Relaxed structures: BaSrTi2O6

Biaxial strain was applied to BaSrTi2O6 in the (0001) plane. Positive strain is tensile. Indices refer to the conventional cell of the ordered crystal (R3m). On the cubic axes of the simpler crystal in which Sr and Ba aren't told apart, (0001) is of the type {111}. The atoms and the rest of the lattice relaxed, so that the only stress is the imposed one.

BaSrTi2O6 (R3m), -2% biaxial strain in the (0001) plane, relaxed in PBEsol (VASP):
{"group": "R3m", "cell": {"a": 5.473, "c": 13.845}, "sites": [["Ba", "3a", 0, 0, 0.5015], ["O", "9b", 0.0009, 0.5004, 0.5056], ["O", "9b", 0.1669, 0.3338, 0.3382], ["Sr", "3a", 0, 0, 0.999], ["Ti", "3a", 0, 0, 0.2487], ["Ti", "3a", 0, 0, 0.7485]]}

BaSrTi2O6 (R3m), -1% biaxial strain in the (0001) plane, relaxed in PBEsol (VASP):
{"group": "R3m", "cell": {"a": 5.528, "c": 13.776}, "sites": [["Ba", "3a", 0, 0, 0.4988], ["O", "9b", 0.0012, 0.5006, 0.9947], ["O", "9b", 0.1668, 0.3337, 0.8272], ["Sr", "3a", 0, 0, 0.0017], ["Ti", "3a", 0, 0, 0.2525], ["Ti", "3a", 0, 0, 0.7524]]}

BaSrTi2O6 (R3m), +1% biaxial strain in the (0001) plane, relaxed in PBEsol (VASP):
{"group": "R3m", "cell": {"a": 5.64, "c": 13.656}, "sites": [["Ba", "3a", 0, 0, 0.4995], ["O", "9b", 0.0015, 0.5008, 0.4929], ["O", "9b", 0.0034, 0.5017, 0.9939], ["Sr", "3a", 0, 0, 0.0028], ["Ti", "3a", 0, 0, 0.2543], ["Ti", "3a", 0, 0, 0.7543]]}

BaSrTi2O6 (R3m), +2% biaxial strain in the (0001) plane, relaxed in PBEsol (VASP):
{"group": "R3m", "cell": {"a": 5.696, "c": 13.613}, "sites": [["Ba", "3a", 0, 0, 0.4999], ["O", "9b", 0.0029, 0.5014, 0.4922], ["O", "9b", 0.005, 0.5025, 0.9933], ["Sr", "3a", 0, 0, 0.0035], ["Ti", "3a", 0, 0, 0.2555], ["Ti", "3a", 0, 0, 0.7555]]}

BaSrTi2O6 (R3m), +2% biaxial strain in the (0001) plane, other dimensions held, relaxed in PBEsol (VASP):
{"group": "R3m", "cell": {"a": 5.696, "c": 13.713}, "sites": [["Ba", "3a", 0, 0, 0.5002], ["O", "9b", 0.003, 0.5015, 0.4918], ["O", "9b", 0.0053, 0.5027, 0.993], ["Sr", "3a", 0, 0, 0.0044], ["Ti", "3a", 0, 0, 0.2561], ["Ti", "3a", 0, 0, 0.756]]}
